Tetragonal NdNaOS from first principles

This crystal was built from NdCuOS (P4/nmm) by replacing Cu by Na. The last PBEsol run on this cell left a force of 0.11 eV/Å, so it isn't at rest in the electronic state that this run found.

How was it computed?
Structure relaxed by PBEsol in the program VASP. Relaxed separately: the machine-learned potential SevenNet-l3i5.

Computing times, on virtual CPUs of a shared server
Method | k-points | One run
PBEsol (VASP) | 10×10×5 | 5.4 min on 8 CPUs
SevenNet-l3i5 | n/a | under 1 s on 1 CPU
One run is the wall time to compute the 8-atom cell from scratch, at fixed geometry with those k-points, plus any analysis of its bands, orbitals and charges, which differs between methods.

The formation energy's elemental references include the S8 molecule. PBEsol: Without U the 4f levels lie too near the Fermi level. The spins were started parallel, and another order may lie lower.

Where are the atoms?
The crystal is tetragonal, P4/nmm (No. 129, origin choice 1), with a = 3.970 Å, c = 9.232 Å. Its sites are O 2a (0, 0, 0); S 2c (0, 1/2, 0.300); Na 2b (0, 0, 1/2); Nd 2c (1/2, 0, 0.126). Nd has 4 O at 2.30 Å.

What is known of its stability?
At 0 K, SevenNet-l3i5 finds no imaginary vibration in a supercell of 32 atoms.

What does the calculation predict?
Property | Method and value
Formation energy (eV/atom) | PBEsol gives −2.222, SevenNet-l3i5 gives −2.219
Spin moment per atom (μB) | PBEsol gives 0.75
Volume per atom (Å³) | PBEsol gives 18.19, SevenNet-l3i5 gives 19.39
Bulk modulus (GPa) | SevenNet-l3i5 gives 65

It has no band gap in PBEsol.